Relaxed structures: LaBiRu2O6

In LaBiRu2O6, every Bi atom was replaced by Sc, Ti or Sb. Each began in the structure of LaBiRu2O6, and the atoms and the lattice relaxed within its symmetry.

LaBiRu2O6 (R3), spin-polarized, relaxed in PBE (VASP):
{"group": "R3", "cell": {"a": 5.766, "c": 13.133}, "sites": [["Bi", "3a", 0, 0, 0.9816], ["La", "3a", 0, 0, 0.4723], ["O", "9b", 0.0795, 0.3395, 0.2983], ["O", "9b", 0.0909, 0.7304, 0.7886], ["Ru", "3a", 0, 0, 0.2192], ["Ru", "3a", 0, 0, 0.7198]]}
